Relaxed structures: Na2CO3

In Na2CO3, a fraction x of the Na atoms was replaced by Li. Every composition used one cell of 12 atoms with 4 of these sites, and the atoms and the lattice relaxed.

Na2CO3 (C2/m), relaxed in PBE+D4 (CP2K):
{"group": "C2/m", "cell": {"a": 8.904, "b": 5.324, "c": 6.069, "beta": 102.64}, "sites": [["C", "4i", 0.1634, 0.5, 0.2487], ["Na", "2a", 0, 0, 0], ["Na", "2c", 0, 0, 0.5], ["Na", "4i", 0.1673, 0.5, 0.7556], ["O", "4i", 0.2116, 0, 0.8297], ["O", "8j", 0.1004, 0.2887, 0.2878]]}

NaLiCO3 (C2/m), unstable to distortion according to a learned potential, relaxed in r2SCAN (VASP):
{"group": "C2/m", "cell": {"a": 8.369, "b": 5.436, "c": 5.806, "beta": 107.66}, "sites": [["C", "4i", 0.1461, 0.5, 0.2378], ["Li", "4i", 0.14, 0.5, 0.767], ["Na", "2a", 0, 0, 0], ["Na", "2c", 0, 0, 0.5], ["O", "4i", 0.2387, 0, 0.8672], ["O", "8j", 0.0844, 0.2965, 0.2893]]}

NaLiCO3 (C2/m), unstable to distortion according to a learned potential, relaxed in PBE+D4 (CP2K):
{"group": "C2/m", "cell": {"a": 8.456, "b": 5.48, "c": 5.949, "beta": 107.63}, "sites": [["C", "4i", 0.1433, 0.5, 0.2359], ["Li", "4i", 0.1383, 0.5, 0.7795], ["Na", "2a", 0, 0, 0], ["Na", "2c", 0, 0, 0.5], ["O", "4i", 0.2416, 0, 0.8672], ["O", "8j", 0.0814, 0.2967, 0.2856]]}

NaLi3C2O6 (C2/m), unstable to distortion according to a learned potential, relaxed in r2SCAN (VASP):
{"group": "C2/m", "cell": {"a": 9.101, "b": 4.885, "c": 5.525, "beta": 98.88}, "sites": [["C", "4i", 0.1713, 0.5, 0.262], ["Li", "2c", 0, 0, 0.5], ["Li", "4i", 0.2319, 0.5, 0.7716], ["Na", "2a", 0, 0, 0], ["O", "4i", 0.2084, 0, 0.8384], ["O", "8j", 0.1137, 0.2702, 0.3106]]}

Li2CO3 (C2/m), unstable to distortion according to a learned potential, relaxed in r2SCAN (VASP):
{"group": "C2/m", "cell": {"a": 8.438, "b": 4.878, "c": 5.289, "beta": 103.79}, "sites": [["C", "4i", 0.1652, 0.5, 0.2448], ["Li", "2a", 0, 0, 0], ["Li", "2c", 0, 0, 0.5], ["Li", "4i", 0.2096, 0.5, 0.7584], ["O", "4i", 0.2043, 0, 0.8434], ["O", "8j", 0.1021, 0.2707, 0.2904]]}

Li2CO3 (C2/m), unstable to distortion according to a learned potential, relaxed in PBE+D4 (CP2K):
{"group": "C2/m", "cell": {"a": 8.522, "b": 4.897, "c": 5.347, "beta": 103.02}, "sites": [["C", "4i", 0.1655, 0.5, 0.2447], ["Li", "2a", 0, 0, 0], ["Li", "2c", 0, 0, 0.5], ["Li", "4i", 0.2156, 0.5, 0.7649], ["O", "4i", 0.2036, 0, 0.8432], ["O", "8j", 0.1024, 0.2699, 0.2892]]}
